Relaxed structures: Ru2Co3AgAl6

The amount of Cd in Ru2Co3AgAl6 was varied, by putting it in place of one Al atom (next to 3 Ag, 6 Al, 4 Co and 1 Ru) in cells of 36 and 12 atoms. In each cell the atoms and the lattice relaxed.

Cd substituting for Al (next to 3 Ag, 6 Al, 4 Co and 1 Ru) in Ru2Co3AgAl6 (P-3m1), 5.56% Cd, spin-polarized, relaxed in PBE (VASP):
{"group": "P31m", "cell": {"a": 7.277, "c": 10.427}, "sites": [["Ag", "3c", 0, 0.3495, 0.5033], ["Al", "1a", 0, 0, 0.9188], ["Al", "2b", "1/3", "2/3", 0.4007], ["Al", "2b", "1/3", "2/3", 0.9178], ["Al", "3c", 0, 0.3324, 0.2369], ["Al", "3c", 0, 0.3342, 0.7625], ["Al", "3c", 0, 0.6661, 0.0803], ["Al", "3c", 0, 0.673, 0.5984], ["Cd", "1a", 0, 0, 0.4171], ["Co", "1a", 0, 0, 0.6777], ["Co", "2b", "1/3", "2/3", 0.668], ["Co", "3c", 0, 0.3335, 0.9989], ["Co", "3c", 0, 0.6573, 0.3266], ["Ru", "1a", 0, 0, 0.1601], ["Ru", "2b", "1/3", "2/3", 0.1627], ["Ru", "3c", 0, 0.6663, 0.8355]]}

Cd substituting for Al (next to 3 Ag, 6 Al, 4 Co and 1 Ru) in Ru2Co3AgAl6 (P-3m1), 16.7% Cd, spin-polarized, relaxed in PBE (VASP):
12
Lattice="4.198 0 0 -2.099 3.6356 0 0 0 10.8393" pbc="T T T"
Co 0 0 0.047
Al 0 2.424 0.874
Ru 2.099 1.212 1.742
Al 0 0 2.507
Co 0 2.424 3.485
Al 2.099 1.212 4.198
Ag 0 0 5.172
Cd 0 2.424 6.412
Co 2.099 1.212 7.602
Al 0 0 8.364
Ru 0 2.424 9.159
Al 2.099 1.212 10.054
